Relaxed structures: AgCuIn2S4

Shear strain was applied to AgCuIn2S4 between [001] and [110]. The strain is the decrease of the right angle between them, in hundredths of a radian. Indices refer to the conventional cell of the ordered crystal (I-42m). On the tetragonal axes of the simpler crystal in which Cu and Ag aren't told apart, [001] is of the type <001> and [110] is of the type <100>. Only the atoms relaxed in the strained cells.

AgCuIn2S4 (I-42m), relaxed in HSE06 (VASP):
{"group": "I-42m", "cell": {"a": 5.664, "c": 11.437}, "sites": [["Ag", "2a", 0, 0, 0], ["Cu", "2b", 0, 0, 0.5], ["In", "4d", 0, 0.5, 0.25], ["S", "8i", 0.2334, 0.2334, 0.3778]]}

AgCuIn2S4 (I-42m), relaxed in PBEsol (VASP):
{"group": "I-42m", "cell": {"a": 5.643, "c": 11.166}, "sites": [["Ag", "2a", 0, 0, 0], ["Cu", "2b", 0, 0, 0.5], ["In", "4d", 0, 0.5, 0.25], ["S", "8i", 0.233, 0.233, 0.3829]]}

AgCuIn2S4 (I-42m), relaxed in N12 (VASP):
{"group": "I-42m", "cell": {"a": 5.626, "c": 11.253}, "sites": [["Ag", "2a", 0, 0, 0], ["Cu", "2b", 0, 0, 0.5], ["In", "4d", 0, 0.5, 0.25], ["S", "8i", 0.2327, 0.2327, 0.3794]]}

AgCuIn2S4 (I-42m), relaxed in PBEsol+D3(BJ) (SIESTA):
{"group": "I-42m", "cell": {"a": 5.61, "c": 11.061}, "sites": [["Ag", "2a", 0, 0, 0], ["Cu", "2b", 0, 0, 0.5], ["In", "4d", 0, 0.5, 0.25], ["S", "8i", 0.2333, 0.2333, 0.3842]]}

AgCuIn2S4 (I-42m), +1.12% shear strain between [001] and [110], relaxed in HSE06 (VASP):
{"group": "Cm", "cell": {"a": 8.021, "b": 8.021, "c": 6.945, "beta": 124.62}, "sites": [["Ag", "2a", 0.4977, 0.5, 0.9993], ["Cu", "2a", 0.4994, 0, 0.0005], ["In", "4b", 0.4997, 0.2503, 0.5001], ["S", "2a", 0.1113, 0.5, 0.7553], ["S", "2a", 0.1452, 0, 0.7558], ["S", "4b", 0.1236, 0.2664, 0.2445]]}

AgCuIn2S4 (I-42m), +1.12% shear strain between [001] and [110], relaxed in PBEsol (VASP):
{"group": "Cm", "cell": {"a": 7.98, "b": 7.98, "c": 6.826, "beta": 125.12}, "sites": [["Ag", "2a", 0.4989, 0.5, 0.0008], ["Cu", "2a", 0.4989, 0, 0.9995], ["In", "4b", 0.4993, 0.2503, 0.5], ["S", "2a", 0.1167, 0.5, 0.7655], ["S", "2a", 0.1507, 0, 0.7661], ["S", "4b", 0.1182, 0.2672, 0.2341]]}

AgCuIn2S4 (I-42m), +1.12% shear strain between [001] and [110], relaxed in r2SCAN (VASP):
{"group": "Cm", "cell": {"a": 8.034, "b": 8.034, "c": 6.889, "beta": 125.03}, "sites": [["Ag", "2a", 0.4985, 0.5, 0.0006], ["Cu", "2a", 0.499, 0, 0.9997], ["In", "4b", 0.4994, 0.2503, 0.5], ["S", "2a", 0.1128, 0.5, 0.7604], ["S", "2a", 0.1493, 0, 0.7611], ["S", "4b", 0.1208, 0.2683, 0.2392]]}

AgCuIn2S4 (I-42m), +1.12% shear strain between [001] and [110], relaxed in PBEsol+D3(BJ) (SIESTA):
{"group": "Cm", "cell": {"a": 7.935, "b": 7.935, "c": 6.77, "beta": 125.23}, "sites": [["Ag", "2a", 0.4981, 0.5, 0.9999], ["Cu", "2a", 0.4991, 0, 0.0001], ["In", "4b", 0.4995, 0.2504, 0.5], ["S", "2a", 0.1178, 0.5, 0.7678], ["S", "2a", 0.1518, 0, 0.7689], ["S", "4b", 0.1171, 0.2667, 0.2316]]}

AgCuIn2S4 (I-42m), +2.25% shear strain between [001] and [110], relaxed in HSE06 (VASP):
{"group": "Cm", "cell": {"a": 8.021, "b": 8.021, "c": 6.908, "beta": 124.19}, "sites": [["Ag", "2a", 0.4961, 0.5, 0.9993], ["Cu", "2a", 0.4987, 0, 0.0006], ["In", "4b", 0.499, 0.2505, 0.5001], ["S", "2a", 0.1119, 0.5, 0.7551], ["S", "2a", 0.1458, 0, 0.7559], ["S", "4b", 0.1248, 0.2664, 0.2445]]}

AgCuIn2S4 (I-42m), +2.25% shear strain between [001] and [110], relaxed in PBEsol (VASP):
{"group": "Cm", "cell": {"a": 7.98, "b": 7.98, "c": 6.789, "beta": 124.69}, "sites": [["Ag", "2a", 0.4964, 0.5, 0.9995], ["Cu", "2a", 0.4987, 0, 0.0004], ["In", "4b", 0.4987, 0.2507, 0.5001], ["S", "2a", 0.1169, 0.5, 0.7651], ["S", "2a", 0.1519, 0, 0.7666], ["S", "4b", 0.1194, 0.2669, 0.2341]]}

AgCuIn2S4 (I-42m), +2.25% shear strain between [001] and [110], relaxed in r2SCAN (VASP):
{"group": "Cm", "cell": {"a": 8.034, "b": 8.034, "c": 6.852, "beta": 124.6}, "sites": [["Ag", "2a", 0.4957, 0.5, 0.9991], ["Cu", "2a", 0.4988, 0, 0.0008], ["In", "4b", 0.499, 0.2507, 0.5001], ["S", "2a", 0.1128, 0.5, 0.7599], ["S", "2a", 0.1504, 0, 0.7616], ["S", "4b", 0.1222, 0.268, 0.2392]]}

AgCuIn2S4 (I-42m), +2.25% shear strain between [001] and [110], relaxed in PBEsol+D3(BJ) (SIESTA):
{"group": "Cm", "cell": {"a": 7.935, "b": 7.935, "c": 6.734, "beta": 124.8}, "sites": [["Ag", "2a", 0.4964, 0.5, 0.9999], ["Cu", "2a", 0.4982, 0, 0], ["In", "4b", 0.4988, 0.2508, 0.5001], ["S", "2a", 0.1184, 0.5, 0.7674], ["S", "2a", 0.1528, 0, 0.7694], ["S", "4b", 0.1183, 0.2667, 0.2316]]}

AgCuIn2S4 (I-42m), +3.38% shear strain between [001] and [110], relaxed in HSE06 (VASP):
{"group": "Cm", "cell": {"a": 8.022, "b": 8.021, "c": 6.871, "beta": 123.75}, "sites": [["Ag", "2a", 0.494, 0.5, 0.9993], ["Cu", "2a", 0.4973, 0, 0.0007], ["In", "4b", 0.4989, 0.2507, 0.5001], ["S", "2a", 0.1121, 0.5, 0.7548], ["S", "2a", 0.1462, 0, 0.7562], ["S", "4b", 0.1264, 0.2663, 0.2444]]}

AgCuIn2S4 (I-42m), +3.38% shear strain between [001] and [110], relaxed in PBEsol (VASP):
{"group": "Cm", "cell": {"a": 7.981, "b": 7.98, "c": 6.753, "beta": 124.26}, "sites": [["Ag", "2a", 0.4953, 0.5, 0.0002], ["Cu", "2a", 0.4977, 0, 0.9999], ["In", "4b", 0.498, 0.2511, 0.5001], ["S", "2a", 0.1177, 0.5, 0.7648], ["S", "2a", 0.1526, 0, 0.7669], ["S", "4b", 0.1204, 0.267, 0.234]]}

AgCuIn2S4 (I-42m), +3.38% shear strain between [001] and [110], relaxed in r2SCAN (VASP):
{"group": "Cm", "cell": {"a": 8.035, "b": 8.034, "c": 6.815, "beta": 124.16}, "sites": [["Ag", "2a", 0.4935, 0.5, 0.9997], ["Cu", "2a", 0.4972, 0, 0.0003], ["In", "4b", 0.4989, 0.2511, 0.5001], ["S", "2a", 0.113, 0.5, 0.7594], ["S", "2a", 0.1509, 0, 0.7622], ["S", "4b", 0.1238, 0.268, 0.2391]]}

AgCuIn2S4 (I-42m), +3.38% shear strain between [001] and [110], relaxed in N12 (VASP):
{"group": "Cm", "cell": {"a": 7.958, "b": 7.957, "c": 6.78, "beta": 123.97}, "sites": [["Ag", "2a", 0.4944, 0.5, 0.999], ["Cu", "2a", 0.4981, 0, 0.0008], ["In", "4b", 0.4984, 0.2509, 0.5001], ["S", "2a", 0.1133, 0.5, 0.758], ["S", "2a", 0.1491, 0, 0.7598], ["S", "4b", 0.1241, 0.267, 0.2411]]}

AgCuIn2S4 (I-42m), +3.38% shear strain between [001] and [110], relaxed in PBEsol+D3(BJ) (SIESTA):
{"group": "Cm", "cell": {"a": 7.936, "b": 7.935, "c": 6.697, "beta": 124.37}, "sites": [["Ag", "2a", 0.4948, 0.5, 0.9999], ["Cu", "2a", 0.4975, 0, 0.0002], ["In", "4b", 0.4981, 0.2512, 0.5001], ["S", "2a", 0.1189, 0.5, 0.7669], ["S", "2a", 0.1537, 0, 0.7698], ["S", "4b", 0.1195, 0.2666, 0.2315]]}
